Relaxed structures from a DFT study of Y on Ge's site in Ge (Fd-3m); Y relaxed off the site

They can include metastable forms, forms that only their symmetry keeps from distorting, and reference structures, such as a clean host or a free molecule. Many lattices were held, and may come from another functional.

A supercell with the defect (63 Ge and 1 Y atoms, charge -1), relaxed in r2SCAN:
64
Lattice="0 0 11.3609 0 -11.3609 0 11.3609 0 0" pbc="T T T"
Ge 3.559 -2.14 0.621
Ge 6.399 -10.653 0.718
Ge 9.272 -7.851 0.745
Ge 3.542 -7.796 0.658
Ge 0.712 -4.978 0.717
Ge 6.435 -5.018 0.713
Ge 9.215 -2.122 0.656
Y 1.269 -11.216 1.276
Ge 10.723 -9.301 2.089
Ge 4.982 -9.182 2.099
Ge 2.129 -6.408 2.136
Ge 7.846 -6.424 2.141
Ge 4.995 -3.576 2.082
Ge 10.603 -3.56 2.098
Ge 7.828 -0.711 2.136
Ge 2.989 -1.568 2.995
Ge 9.216 -10.592 3.547
Ge 0.651 -7.795 3.548
Ge 3.531 -4.954 3.537
Ge 6.372 -2.113 3.537
Ge 3.56 -10.555 3.565
Ge 6.393 -7.802 3.566
Ge 9.224 -4.971 3.565
Ge 0.615 -2.139 3.566
Ge 2.093 -9.182 4.986
Ge 7.798 -9.227 4.998
Ge 4.956 -6.373 4.963
Ge 10.646 -6.379 4.998
Ge 2.075 -3.577 5
Ge 7.793 -3.537 4.962
Ge 4.994 -0.657 4.999
Ge 10.602 -0.672 4.987
Ge 0.712 -10.652 6.404
Ge 6.435 -10.649 6.441
Ge 3.56 -7.804 6.399
Ge 9.233 -7.814 6.405
Ge 0.707 -5.017 6.443
Ge 6.386 -4.967 6.393
Ge 3.531 -2.112 6.378
Ge 9.222 -2.14 6.398
Ge 4.991 -9.229 7.805
Ge 10.657 -9.236 7.836
Ge 7.81 -6.392 7.817
Ge 10.645 -3.573 7.805
Ge 4.956 -3.537 7.798
Ge 2.129 -0.71 7.833
Ge 2.135 -6.426 7.852
Ge 7.844 -0.715 7.851
Ge 3.54 -10.593 9.222
Ge 6.399 -7.815 9.24
Ge 3.56 -4.973 9.229
Ge 9.232 -4.98 9.24
Ge 0.65 -2.122 9.221
Ge 6.391 -2.14 9.229
Ge 9.27 -10.677 9.276
Ge 0.738 -7.851 9.278
Ge 2.092 -3.561 10.608
Ge 4.98 -0.672 10.609
Ge 2.082 -9.301 10.729
Ge 7.831 -9.236 10.664
Ge 4.992 -6.38 10.652
Ge 10.656 -6.41 10.662
Ge 7.797 -3.573 10.653
Ge 10.72 -0.662 10.726

A supercell with the defect (215 Ge and 1 Y atoms, charge -1), relaxed in r2SCAN:
216
Lattice="0 0 17.0413 0 -17.0413 0 17.0413 0 0" pbc="T T T"
Ge 3.561 -2.142 0.612
Ge 6.392 -16.328 0.708
Ge 12.081 -16.335 0.711
Ge 3.552 -13.463 0.653
Ge 9.234 -13.49 0.708
Ge 14.95 -13.528 0.74
Ge 0.715 -10.66 0.711
Ge 12.086 -10.665 0.714
Ge 6.405 -10.637 0.709
Ge 3.55 -7.811 0.703
Ge 9.246 -7.825 0.706
Ge 14.911 -7.813 0.707
Ge 0.705 -4.973 0.708
Ge 6.427 -5.007 0.691
Ge 12.057 -4.985 0.708
Ge 9.231 -2.129 0.704
Ge 14.881 -2.132 0.652
Y 1.292 -16.916 1.217
Ge 16.414 -14.992 2.07
Ge 4.983 -14.852 2.093
Ge 10.655 -14.909 2.127
Ge 2.13 -12.085 2.134
Ge 7.819 -12.061 2.131
Ge 13.511 -12.089 2.125
Ge 4.968 -9.227 2.129
Ge 10.662 -9.241 2.126
Ge 16.329 -9.235 2.127
Ge 2.126 -6.394 2.129
Ge 7.83 -6.409 2.127
Ge 13.482 -6.398 2.129
Ge 4.99 -3.572 2.077
Ge 16.271 -3.562 2.091
Ge 10.647 -3.548 2.129
Ge 7.813 -0.707 2.13
Ge 13.505 -0.708 2.134
Ge 2.988 -1.569 2.992
Ge 9.232 -16.324 3.548
Ge 14.901 -16.274 3.539
Ge 3.554 -16.228 3.548
Ge 0.654 -13.481 3.539
Ge 12.07 -13.486 3.549
Ge 3.543 -10.651 3.543
Ge 14.907 -10.65 3.55
Ge 0.702 -7.812 3.548
Ge 6.386 -7.804 3.547
Ge 12.064 -7.814 3.55
Ge 3.532 -4.952 3.537
Ge 9.225 -4.966 3.547
Ge 0.606 -2.134 3.548
Ge 6.37 -2.113 3.538
Ge 12.071 -2.123 3.543
Ge 6.401 -13.478 3.553
Ge 9.234 -10.644 3.551
Ge 14.897 -4.98 3.552
Ge 2.095 -14.858 4.982
Ge 7.821 -14.897 4.977
Ge 13.471 -14.908 4.98
Ge 4.967 -12.061 4.969
Ge 10.653 -12.063 4.97
Ge 16.329 -12.051 4.98
Ge 2.126 -9.227 4.969
Ge 7.806 -9.224 4.969
Ge 13.483 -9.233 4.97
Ge 4.958 -6.375 4.96
Ge 10.645 -6.385 4.969
Ge 16.317 -6.401 4.977
Ge 2.063 -3.57 4.99
Ge 7.795 -3.538 4.96
Ge 13.482 -3.546 4.969
Ge 10.647 -0.706 4.969
Ge 16.277 -0.675 4.982
Ge 4.99 -0.643 4.991
Ge 0.709 -16.331 6.389
Ge 6.431 -16.308 6.427
Ge 12.062 -16.329 6.397
Ge 3.553 -13.479 6.399
Ge 9.241 -13.482 6.392
Ge 14.907 -13.486 6.385
Ge 12.072 -10.651 6.393
Ge 0.709 -10.642 6.398
Ge 6.391 -10.647 6.39
Ge 3.545 -7.803 6.384
Ge 9.227 -7.807 6.388
Ge 14.901 -7.821 6.391
Ge 0.686 -5.01 6.426
Ge 6.38 -4.96 6.383
Ge 12.068 -4.97 6.389
Ge 3.534 -2.115 6.364
Ge 9.223 -2.125 6.383
Ge 14.898 -2.132 6.399
Ge 4.975 -14.898 7.821
Ge 10.651 -14.908 7.818
Ge 16.327 -14.906 7.807
Ge 2.129 -12.061 7.819
Ge 7.811 -12.067 7.811
Ge 13.491 -12.071 7.815
Ge 4.967 -9.22 7.804
Ge 10.648 -9.227 7.809
Ge 16.328 -9.231 7.817
Ge 2.124 -6.407 7.832
Ge 7.802 -6.382 7.804
Ge 13.486 -6.391 7.811
Ge 16.318 -3.555 7.82
Ge 4.954 -3.533 7.796
Ge 10.641 -3.547 7.804
Ge 2.128 -0.708 7.814
Ge 7.829 -0.704 7.833
Ge 13.48 -0.708 7.819
Ge 3.55 -16.325 9.229
Ge 9.248 -16.328 9.245
Ge 14.911 -16.329 9.23
Ge 0.709 -13.491 9.23
Ge 6.394 -13.482 9.238
Ge 12.076 -13.492 9.236
Ge 14.912 -10.656 9.236
Ge 3.553 -10.641 9.23
Ge 9.232 -10.649 9.23
Ge 0.706 -7.827 9.243
Ge 6.389 -7.805 9.225
Ge 12.069 -7.812 9.23
Ge 3.545 -4.961 9.224
Ge 9.225 -4.968 9.225
Ge 14.902 -4.973 9.237
Ge 0.703 -2.13 9.229
Ge 6.381 -2.125 9.224
Ge 12.061 -2.132 9.229
Ge 7.819 -14.908 10.65
Ge 4.97 -12.059 10.65
Ge 7.808 -9.226 10.648
Ge 4.967 -6.38 10.643
Ge 10.646 -6.388 10.648
Ge 16.328 -6.399 10.648
Ge 7.8 -3.546 10.643
Ge 13.479 -3.55 10.649
Ge 2.127 -14.909 10.654
Ge 13.495 -14.91 10.66
Ge 10.653 -12.069 10.653
Ge 16.331 -12.075 10.659
Ge 2.128 -9.238 10.662
Ge 13.489 -9.233 10.652
Ge 2.125 -3.546 10.651
Ge 4.965 -0.705 10.652
Ge 10.66 -0.708 10.664
Ge 16.328 -0.706 10.654
Ge 0.712 -16.333 12.076
Ge 6.4 -16.328 12.059
Ge 12.085 -16.335 12.083
Ge 3.553 -13.482 12.064
Ge 9.238 -13.491 12.073
Ge 14.921 -13.5 12.085
Ge 0.715 -10.664 12.081
Ge 12.075 -10.655 12.074
Ge 6.395 -10.649 12.07
Ge 3.552 -7.807 12.061
Ge 9.231 -7.81 12.068
Ge 14.911 -7.818 12.072
Ge 0.707 -4.982 12.058
Ge 6.388 -4.967 12.068
Ge 12.069 -4.974 12.069
Ge 3.538 -2.119 12.075
Ge 9.227 -2.132 12.061
Ge 14.902 -2.132 12.063
Ge 4.985 -14.902 13.466
Ge 10.659 -14.909 13.496
Ge 16.34 -14.918 13.513
Ge 2.129 -12.081 13.505
Ge 7.816 -12.069 13.491
Ge 13.495 -12.074 13.497
Ge 4.97 -9.225 13.481
Ge 10.651 -9.231 13.49
Ge 16.331 -9.238 13.495
Ge 2.127 -6.395 13.485
Ge 7.808 -6.388 13.488
Ge 13.489 -6.396 13.49
Ge 16.322 -3.566 13.463
Ge 4.964 -3.544 13.486
Ge 10.645 -3.549 13.48
Ge 2.124 -0.704 13.512
Ge 7.815 -0.707 13.485
Ge 13.502 -0.708 13.506
Ge 14.937 -16.357 14.936
Ge 3.54 -16.264 14.894
Ge 9.233 -16.329 14.91
Ge 0.738 -13.515 14.936
Ge 6.39 -13.483 14.905
Ge 12.086 -13.5 14.921
Ge 9.238 -10.653 14.911
Ge 14.921 -10.665 14.92
Ge 3.554 -10.642 14.901
Ge 0.708 -7.812 14.909
Ge 6.392 -7.815 14.902
Ge 12.073 -7.818 14.91
Ge 3.551 -4.976 14.901
Ge 9.235 -4.971 14.902
Ge 14.902 -4.969 14.904
Ge 0.642 -2.122 14.892
Ge 6.396 -2.131 14.901
Ge 12.061 -2.133 14.901
Ge 7.808 -14.905 16.328
Ge 13.513 -14.917 16.341
Ge 10.659 -12.073 16.332
Ge 16.338 -12.092 16.34
Ge 4.988 -12.037 16.325
Ge 2.127 -9.232 16.331
Ge 7.818 -9.225 16.328
Ge 13.493 -9.238 16.332
Ge 4.973 -6.396 16.322
Ge 10.645 -6.398 16.328
Ge 16.324 -6.387 16.327
Ge 2.085 -3.556 16.281
Ge 7.817 -3.553 16.323
Ge 13.455 -3.567 16.324
Ge 4.976 -0.666 16.281
Ge 10.652 -0.706 16.331
Ge 2.086 -14.948 16.396
Ge 16.368 -0.667 16.394

A supercell with the defect (63 Ge and 1 Y atoms, charge -1), relaxed in HSE06 with r2SCAN's correction to the forces for the k-mesh:
64
Lattice="0 0 11.3504 0 -11.3504 0 11.3504 0 0" pbc="T T T"
Ge 3.532 -7.784 0.643
Ge 3.555 -2.136 0.608
Ge 9.203 -2.113 0.643
Ge 6.388 -10.637 0.704
Ge 9.259 -7.841 0.729
Ge 0.706 -4.969 0.704
Ge 6.428 -5.01 0.699
Y 1.276 -11.207 1.274
Ge 10.709 -9.29 2.072
Ge 4.968 -9.167 2.085
Ge 2.121 -6.396 2.123
Ge 7.834 -6.415 2.129
Ge 4.987 -3.568 2.066
Ge 10.586 -3.55 2.085
Ge 7.815 -0.702 2.123
Ge 2.992 -1.574 2.994
Ge 9.203 -10.576 3.53
Ge 0.645 -7.784 3.53
Ge 6.38 -7.791 3.55
Ge 9.209 -4.961 3.55
Ge 3.521 -4.939 3.52
Ge 6.358 -2.102 3.52
Ge 3.555 -10.542 3.553
Ge 0.61 -2.136 3.553
Ge 4.944 -6.358 4.946
Ge 7.777 -3.525 4.946
Ge 2.083 -9.167 4.97
Ge 7.785 -9.211 4.982
Ge 10.63 -6.366 4.982
Ge 2.064 -3.568 4.988
Ge 10.586 -0.664 4.97
Ge 4.987 -0.646 4.988
Ge 0.706 -10.637 6.386
Ge 6.428 -10.632 6.427
Ge 3.551 -7.791 6.378
Ge 9.22 -7.801 6.386
Ge 0.701 -5.01 6.427
Ge 6.375 -4.956 6.373
Ge 3.521 -2.102 6.356
Ge 9.209 -2.132 6.378
Ge 4.98 -9.211 7.787
Ge 10.639 -9.22 7.818
Ge 2.127 -6.415 7.835
Ge 7.797 -6.378 7.798
Ge 10.63 -3.561 7.787
Ge 4.944 -3.525 7.778
Ge 2.121 -0.702 7.816
Ge 7.834 -0.708 7.835
Ge 3.532 -10.576 9.201
Ge 6.388 -7.801 9.218
Ge 3.551 -4.961 9.208
Ge 9.22 -4.969 9.218
Ge 0.645 -2.113 9.201
Ge 6.38 -2.132 9.208
Ge 9.259 -10.662 9.258
Ge 0.73 -7.841 9.258
Ge 7.816 -9.22 10.641
Ge 4.98 -6.366 10.631
Ge 10.639 -6.397 10.641
Ge 7.785 -3.561 10.631
Ge 2.083 -3.55 10.588
Ge 4.968 -0.664 10.588
Ge 2.07 -9.29 10.711
Ge 10.709 -0.651 10.711

A supercell with the defect (63 Ge and 1 Y atoms, charge -1), relaxed in PBEsol with r2SCAN's correction to the forces for the k-mesh:
64
Lattice="0 0 11.4023 0 -11.4023 0 11.4023 0 0" pbc="T T T"
Ge 3.532 -7.846 0.642
Ge 9.287 -2.07 0.63
Ge 3.52 -2.048 0.6
Ge 6.425 -10.676 0.707
Ge 9.301 -7.837 0.705
Ge 0.726 -4.99 0.705
Ge 6.452 -5.017 0.706
Y 1.049 -0.135 1.459
Ge 10.839 -9.284 1.97
Ge 4.994 -3.533 2.046
Ge 4.992 -9.203 2.095
Ge 2.154 -6.419 2.133
Ge 7.857 -6.442 2.143
Ge 10.641 -3.562 2.081
Ge 7.869 -0.688 2.129
Ge 3.045 -1.642 3.057
Ge 3.5 -10.587 3.495
Ge 9.308 -10.593 3.483
Ge 0.662 -7.807 3.534
Ge 3.562 -4.947 3.523
Ge 6.385 -2.087 3.527
Ge 6.419 -7.842 3.574
Ge 9.243 -4.972 3.553
Ge 0.624 -2.23 3.636
Ge 7.863 -9.258 4.995
Ge 2.099 -9.197 4.99
Ge 4.985 -6.379 4.963
Ge 10.684 -6.381 4.988
Ge 7.808 -3.528 4.955
Ge 4.98 -0.611 4.972
Ge 10.655 -0.646 4.973
Ge 2.109 -3.64 5.073
Ge 0.725 -10.679 6.417
Ge 6.447 -10.666 6.436
Ge 3.569 -7.807 6.405
Ge 9.279 -7.816 6.41
Ge 6.412 -4.969 6.402
Ge 3.552 -2.096 6.388
Ge 9.255 -2.125 6.379
Ge 0.708 -5.079 6.505
Ge 4.985 -9.244 7.825
Ge 7.835 -6.403 7.833
Ge 10.677 -3.56 7.805
Ge 4.964 -3.546 7.816
Ge 7.834 -0.73 7.842
Ge 10.695 -9.252 7.85
Ge 2.127 -6.511 7.939
Ge 2.144 -0.694 7.862
Ge 9.247 -10.688 9.236
Ge 9.276 -4.985 9.245
Ge 0.643 -2.105 9.236
Ge 3.522 -10.594 9.281
Ge 6.407 -7.825 9.256
Ge 3.552 -4.983 9.253
Ge 6.411 -2.161 9.262
Ge 0.76 -7.988 9.402
Ge 2.089 -3.543 10.637
Ge 5.005 -0.647 10.619
Ge 7.847 -9.246 10.684
Ge 4.99 -6.391 10.681
Ge 10.713 -6.417 10.667
Ge 7.855 -3.573 10.687
Ge 10.764 -0.553 10.686
Ge 2.023 -9.506 10.962
